Relaxed structures: CrWN2

In CrWN2, every Cr atom was replaced by Al or V. Each began in the structure of CrWN2, and the atoms and the lattice relaxed within its symmetry.

CrWN2 (P-3m1), unstable to distortion according to a learned potential, relaxed in SCAN (VASP) (doubtful):
{"group": "P-3m1", "cell": {"a": 2.782, "c": 5.421}, "sites": [["Cr", "1b", 0, 0, 0.5], ["N", "2d", "1/3", "2/3", 0.2673], ["W", "1a", 0, 0, 0]]}

AlWN2 (P-3m1), unstable to distortion according to a learned potential, relaxed in PBE (VASP):
{"group": "P-3m1", "cell": {"a": 2.84, "c": 5.361}, "sites": [["Al", "1b", 0, 0, 0.5], ["N", "2d", "1/3", "2/3", 0.2808], ["W", "1a", 0, 0, 0]]}

VWN2 (P-3m1), relaxed in SCAN (VASP):
{"group": "P-3m1", "cell": {"a": 2.789, "c": 5.515}, "sites": [["N", "2d", "1/3", "2/3", 0.2653], ["V", "1b", 0, 0, 0.5], ["W", "1a", 0, 0, 0]]}

VWN2 (P-3m1), held on the lattice of CrWN2, relaxed in PBEsol (our DFT code):
{"group": "P-3m1", "cell": {"a": 2.772, "c": 5.389}, "sites": [["N", "2d", "1/3", "2/3", 0.2642], ["V", "1b", 0, 0, 0.5], ["W", "1a", 0, 0, 0]]}

VWN2 (P-3m1), held on the lattice of CrWN2, relaxed in PBE (VASP):
{"group": "P-3m1", "cell": {"a": 2.802, "c": 5.434}, "sites": [["N", "2d", "1/3", "2/3", 0.2635], ["V", "1b", 0, 0, 0.5], ["W", "1a", 0, 0, 0]]}
